Relaxed structures: W3MoS8

Hydrostatic pressure was applied to W3MoS8. The atoms and the lattice relaxed at each pressure.

W3MoS8 (P-6m2), at 1.5 GPa, relaxed in PBE+D3(BJ) (VASP):
{"group": "P-6m2", "cell": {"a": 3.14, "c": 23.81}, "sites": [["Mo", "1e", "2/3", "1/3", 0], ["S", "2h", "1/3", "2/3", 0.0657], ["S", "2h", "1/3", "2/3", 0.4338], ["S", "2i", "2/3", "1/3", 0.1834], ["S", "2i", "2/3", "1/3", 0.3159], ["W", "1f", "2/3", "1/3", 0.5], ["W", "2h", "1/3", "2/3", 0.2496]]}

W3MoS8 (P-6m2), at 3 GPa, relaxed in PBE+D3(BJ) (VASP):
{"group": "P-6m2", "cell": {"a": 3.128, "c": 23.503}, "sites": [["Mo", "1e", "2/3", "1/3", 0], ["S", "2h", "1/3", "2/3", 0.0666], ["S", "2h", "1/3", "2/3", 0.4329], ["S", "2i", "2/3", "1/3", 0.1825], ["S", "2i", "2/3", "1/3", 0.3167], ["W", "1f", "2/3", "1/3", 0.5], ["W", "2h", "1/3", "2/3", 0.2496]]}

W3MoS8 (P-6m2), at 6 GPa, relaxed in PBE+D3(BJ) (VASP):
{"group": "P-6m2", "cell": {"a": 3.106, "c": 23.057}, "sites": [["Mo", "1e", "2/3", "1/3", 0], ["S", "2h", "1/3", "2/3", 0.0679], ["S", "2h", "1/3", "2/3", 0.4315], ["S", "2i", "2/3", "1/3", 0.181], ["S", "2i", "2/3", "1/3", 0.3181], ["W", "1f", "2/3", "1/3", 0.5], ["W", "2h", "1/3", "2/3", 0.2496]]}
